Relaxed structures: KTaO3

The crystal structure of KTaO3 was changed from Pm-3m to P4mm, R-3 or Cmmm. The composition was held, and the atoms and the lattice relaxed within each structure's symmetry.

KTaO3 (Pm-3m), started as Pm-3m, relaxed in BEEF-vdW (VASP):
{"group": "Pm-3m", "cell": {"a": 4.037}, "sites": [["K", "1a", 0, 0, 0], ["O", "3c", 0, 0.5, 0.5], ["Ta", "1b", 0.5, 0.5, 0.5]]}

KTaO3 (R-3), relaxed in PBEsol (our DFT code):
{"group": "R-3", "cell": {"a": 5.431, "c": 17.704}, "sites": [["K", "6c", 0, 0, 0.138], ["O", "18f", 0.0073, 0.5823, 0.9348], ["Ta", "6c", 0, 0, 0.3421]]}

KTaO3 (R-3), relaxed in BEEF-vdW (VASP):
{"group": "R-3", "cell": {"a": 5.51, "c": 18.188}, "sites": [["K", "6c", 0, 0, 0.1383], ["O", "18f", 0.0055, 0.4214, 0.9362], ["Ta", "6c", 0, 0, 0.3431]]}

KTaO3 (Cmmm), relaxed in PBEsol (our DFT code):
{"group": "Cmmm", "cell": {"a": 5.816, "b": 11.61, "c": 3.941}, "sites": [["K", "4i", 0, 0.1276, 0], ["O", "4f", 0.25, 0.25, 0.5], ["O", "4h", 0.2213, 0.5, 0.5], ["O", "4i", 0, 0.3601, 0], ["Ta", "4j", 0, 0.368, 0.5]]}

KTaO3 (Cmmm), relaxed in BEEF-vdW (VASP):
{"group": "Cmmm", "cell": {"a": 5.932, "b": 11.762, "c": 3.986}, "sites": [["K", "4i", 0, 0.1267, 0], ["O", "4f", 0.25, 0.25, 0.5], ["O", "4h", 0.2176, 0.5, 0.5], ["O", "4i", 0, 0.3602, 0], ["Ta", "4j", 0, 0.3675, 0.5]]}
